Relaxed structures: ZnTe

In ZnTe, every Te atom was replaced by O, S or Se. Each began in the structure of ZnTe, and the atoms and the lattice relaxed within its symmetry.

ZnTe (P63/mmc), unstable to distortion according to a learned potential, relaxed in PBEsol (VASP):
{"group": "P6_3/mmc", "cell": {"a": 4.48, "c": 6.475}, "sites": [["Te", "2c", "1/3", "2/3", 0.25], ["Zn", "2d", "1/3", "2/3", 0.75]]}

ZnTe (P63/mmc), unstable to distortion according to a learned potential, relaxed in r2SCAN (VASP) (doubtful: it relaxed to a cell whose proportions differ from the given one's by over 8%):
{"group": "P6_3/mmc", "cell": {"a": 4.443, "c": 7.11}, "sites": [["Te", "2c", "1/3", "2/3", 0.25], ["Zn", "2d", "1/3", "2/3", 0.75]]}

ZnTe (P63/mmc), unstable to distortion according to a learned potential, relaxed in LDA (SIESTA):
{"group": "P6_3/mmc", "cell": {"a": 4.527, "c": 6.176}, "sites": [["Te", "2c", "1/3", "2/3", 0.25], ["Zn", "2d", "1/3", "2/3", 0.75]]}

ZnO (P63/mmc), unstable to distortion according to a learned potential, relaxed in PBEsol (VASP):
{"group": "P6_3/mmc", "cell": {"a": 3.421, "c": 4.489}, "sites": [["O", "2c", "1/3", "2/3", 0.25], ["Zn", "2d", "1/3", "2/3", 0.75]]}

ZnO (P63/mmc), unstable to distortion according to a learned potential, relaxed in r2SCAN (VASP):
{"group": "P6_3/mmc", "cell": {"a": 3.424, "c": 4.492}, "sites": [["O", "2c", "1/3", "2/3", 0.25], ["Zn", "2d", "1/3", "2/3", 0.75]]}

ZnS (P63/mmc), unstable to distortion according to a learned potential, relaxed in PBEsol (VASP):
{"group": "P6_3/mmc", "cell": {"a": 3.949, "c": 5.685}, "sites": [["S", "2c", "1/3", "2/3", 0.25], ["Zn", "2d", "1/3", "2/3", 0.75]]}

ZnS (P63/mmc), unstable to distortion according to a learned potential, relaxed in r2SCAN (VASP):
{"group": "P6_3/mmc", "cell": {"a": 3.947, "c": 5.876}, "sites": [["S", "2c", "1/3", "2/3", 0.25], ["Zn", "2d", "1/3", "2/3", 0.75]]}

ZnSe (P63/mmc), unstable to distortion according to a learned potential, relaxed in PBEsol (VASP):
{"group": "P6_3/mmc", "cell": {"a": 4.174, "c": 5.896}, "sites": [["Se", "2c", "1/3", "2/3", 0.25], ["Zn", "2d", "1/3", "2/3", 0.75]]}

ZnSe (P63/mmc), unstable to distortion according to a learned potential, relaxed in r2SCAN (VASP):
{"group": "P6_3/mmc", "cell": {"a": 4.152, "c": 6.195}, "sites": [["Se", "2c", "1/3", "2/3", 0.25], ["Zn", "2d", "1/3", "2/3", 0.75]]}

ZnSe (P63/mmc), unstable to distortion according to a learned potential, relaxed in LDA (SIESTA):
{"group": "P6_3/mmc", "cell": {"a": 4.219, "c": 5.622}, "sites": [["Se", "2c", "1/3", "2/3", 0.25], ["Zn", "2d", "1/3", "2/3", 0.75]]}
